PbSnPF (Amm2)

The starting structure is that of PbS (Cmcm), with half of the Pb replaced by Sn and S replaced by equal parts of P and F in one ordered arrangement.

PBEsol: plane-wave DFT (VASP), gave the structure
PET-MAD-S 1.6: machine-learned potential, relaxed for itself
r2SCAN: meta-GGA DFT (VASP), at the PBEsol geometry

Computing times, on virtual CPUs of a shared server
Method | k-points | One run
PBEsol (VASP) | 9×10×10 | 3.7 min on 1 CPU
r2SCAN (VASP) | 9×10×10 | 11 min on 1 CPU
PET-MAD-S 1.6 | n/a | under 1 s on 1 CPU
One run is the wall time to compute the 4-atom cell from scratch, at fixed geometry with those k-points, plus any analysis of its bands, orbitals and charges, which differs between methods.

A machine-learned potential finds that this structure, once disturbed, distorts and gains at least 60 meV per atom. The density of states is a broadened average over interpolated bands, and can be 20% or more from the value at the Fermi level itself. The formation energy's elemental references include orthorhombic P. The Fermi velocity is from interpolated bands, which at times puts it 10 to 20% too low. The k-mesh alone can make changes of about 3% in the density of states, so its trend here is hardly resolved.

Method | Formation energy (eV/atom) | Volume per atom (Å³) | Density of states at E_F (states/eV per atom) | Mean Fermi velocity (10⁵ m/s)
PBEsol | −0.615 | 22.31 | 0.26 | 5.3
PET-MAD-S 1.6 | −0.683 | 23.83 | n/a | n/a
r2SCAN | n/a | n/a | 0.19 | 5.3

It has no band gap in PBEsol.

At 0 K, PET-MAD-S 1.6 finds it unstable, with imaginary vibration at the zone centre (down to 146i cm⁻¹).

The crystal is orthorhombic, Amm2 (No. 38), with a = 3.750 Å, b = 3.742 Å, c = 12.718 Å. Its sites are F 2a (0, 0, 0.3651); P 2b (1/2, 0, 0.6708); Sn 2b (1/2, 0, 0.8672); Pb 2a (0, 0, 0.0969).